Computed properties of SrGaSb (Pnma)

The starting structure is a calculated one from the Alexandria database (agm001039960).

Method
r2SCAN: meta-GGA DFT (our DFT code), gave the structure
PBEsol: plane-wave DFT (our DFT code), relaxed for itself
PET-OMAD-S: machine-learned potential, relaxed for itself

Computing times, on virtual CPUs of a shared AMD EPYC server
Method | k-points | One run
r2SCAN (our DFT code) | 4×7×4 | 1.9 min on 1 CPU
r2SCAN (VASP) | 4×7×4 | not given
PBEsol (our DFT code) | 4×7×4 | 68 s on 1 CPU
HSE06 (our DFT code) | 4×7×4 | 67 s on 8 CPUs
PET-OMAD-S | n/a | under 1 s on 1 CPU
One run is the wall time to compute the 12-atom cell from scratch, at fixed geometry with those k-points, plus any analysis of its bands, orbitals and charges, which differs between methods.

The density of states is a broadened average over interpolated bands, and can be 20% or more from the value at the Fermi level itself.

Structure
The crystal is orthorhombic (Pnma). Its primitive cell in POSCAR format:
SrGaSb
1.0
8.2253 0 0
0 4.8604 0
0 0 9.222
Ga Sr Sb
4 4 4
Direct
0.9933 0.25 0.4382
0.0067 0.75 0.5618
0.5067 0.75 0.9382
0.4933 0.25 0.0618
0.6107 0.25 0.6738
0.3893 0.75 0.3262
0.8893 0.75 0.1738
0.1107 0.25 0.8262
0.6706 0.25 0.3206
0.3294 0.75 0.6794
0.8294 0.75 0.8206
0.1706 0.25 0.1794

Stability
At 0 K, PBEsol finds no imaginary vibration at the zone centre.

Properties
Property | Method and value
Formation energy (eV/atom) | r2SCAN gives −0.798, PBEsol gives −0.670, PET-OMAD-S gives −0.685
Volume per atom (Å³) | r2SCAN gives 30.72, PBEsol gives 29.64, PET-OMAD-S gives 29.42
Bulk modulus (GPa) | PBEsol gives 36, PET-OMAD-S gives 38
Density of states within 0.4 eV of E_F (states/eV per atom) | r2SCAN gives 0.13, PBEsol gives 0.17
Shear modulus (GPa) | PBEsol gives 18, PET-OMAD-S gives 20
Debye temperature from elasticity (K) | PBEsol gives 200, PET-OMAD-S gives 211
Highest phonon at Γ (cm⁻¹) | PBEsol gives 189, PET-OMAD-S gives 193

It has no band gap in r2SCAN, and the states at the Fermi level are mainly Sb p, Ga p and Ga s. It has none in HSE06 either.